Relaxed structures: GeSi3

The amount of Ga in GeSi3 was varied, by putting it in place of one Si atom (site 9 of 9) in cells of 48 and 12 atoms. In each cell the atoms and the lattice relaxed.

GeSi3 (P3m1), relaxed in LDA (CP2K):
{"group": "P3m1", "cell": {"a": 3.825, "c": 18.989}, "sites": [["Ge", "1a", 0, 0, 0.4793], ["Ge", "1a", 0, 0, 0.8126], ["Ge", "1c", "2/3", "1/3", 0.1871], ["Si", "1a", 0, 0, 0.0204], ["Si", "1a", 0, 0, 0.1439], ["Si", "1a", 0, 0, 0.3534], ["Si", "1a", 0, 0, 0.6869], ["Si", "1c", "2/3", "1/3", 0.3129], ["Si", "1c", "2/3", "1/3", 0.5225], ["Si", "1c", "2/3", "1/3", 0.646], ["Si", "1c", "2/3", "1/3", 0.8558], ["Si", "1c", "2/3", "1/3", 0.9792]]}

Ga substituting for Si (site 9 of 9) in GeSi3 (P3m1), 2.78% Ga, spin-polarized, relaxed in PBEsol (GPAW):
{"group": "P3m1", "cell": {"a": 7.751, "c": 19.211}, "sites": [["Ga", "1c", "2/3", "1/3", 0.0208], ["Ge", "1a", 0, 0, 0.1863], ["Ge", "1c", "2/3", "1/3", 0.4789], ["Ge", "1c", "2/3", "1/3", 0.8133], ["Ge", "3d", 0.1664, 0.3328, 0.8117], ["Ge", "3d", 0.1666, 0.3332, 0.4796], ["Ge", "3d", 0.5001, 0.0001, 0.188], ["Si", "1a", 0, 0, 0.3127], ["Si", "1a", 0, 0, 0.5229], ["Si", "1a", 0, 0, 0.6459], ["Si", "1a", 0, 0, 0.8565], ["Si", "1a", 0, 0, 0.9799], ["Si", "1c", "2/3", "1/3", 0.1452], ["Si", "1c", "2/3", "1/3", 0.3528], ["Si", "1c", "2/3", "1/3", 0.6873], ["Si", "3d", 0.0014, 0.5007, 0.3137], ["Si", "3d", 0.0024, 0.5012, 0.8563], ["Si", "3d", 0.0031, 0.5015, 0.9786], ["Si", "3d", 0.1664, 0.3328, 0.3536], ["Si", "3d", 0.1665, 0.333, 0.6861], ["Si", "3d", 0.1672, 0.3345, 0.1429], ["Si", "3d", 0.168, 0.336, 0.0194], ["Si", "3d", 0.5002, 0.0004, 0.5229], ["Si", "3d", 0.5003, 0.0006, 0.6462]]}

Ga substituting for Si (site 9 of 9) in GeSi3 (P3m1), 11.1% Ga, relaxed in PBEsol (GPAW) (doubtful):
12
Lattice="1.932 -3.3463 0 -3.864 0 0 0 0 -19.524" pbc="T T T"
Si 0 -2.231 -18.968
Si 0 -2.231 -16.643
Ge 0 0 -15.776
Si 0 0 -13.362
Si 0 -2.231 -12.58
Si 0 -2.231 -10.218
Ge 0 0 -9.367
Si 0 0 -6.95
Si 0 -2.231 -6.172
Ge 0 -2.231 -3.754
Si 0 0 -2.885
Ga 0 0 -0.469

Ga substituting for Si (site 9 of 9) in GeSi3 (P3m1), 11.1% Ga, relaxed in r2SCAN (VASP):
12
Lattice="1.9312 -3.345 0 -3.8625 0 0 0 0 -19.488" pbc="T T T"
Si 0 -2.23 -18.951
Si 0 -2.23 -16.626
Ge 0 0 -15.76
Si 0 0 -13.346
Si 0 -2.23 -12.56
Si 0 -2.23 -10.198
Ge 0 0 -9.348
Si 0 0 -6.931
Si 0 -2.23 -6.15
Ge 0 -2.23 -3.733
Si 0 0 -2.863
Ga 0 0 -0.462

Ga substituting for Si (site 9 of 9) in GeSi3 (P3m1), 11.1% Ga, relaxed in LDA (CP2K):
12
Lattice="1.9083 -3.3052 0 -3.8165 0 0 0 0 -19.281" pbc="T T T"
Si 0 -2.203 -18.75
Si 0 -2.203 -16.443
Ge 0 0 -15.59
Si 0 0 -13.208
Si 0 -2.203 -12.423
Si 0 -2.203 -10.083
Ge 0 0 -9.248
Si 0 0 -6.862
Si 0 -2.203 -6.082
Ge 0 -2.203 -3.697
Si 0 0 -2.838
Ga 0 0 -0.461
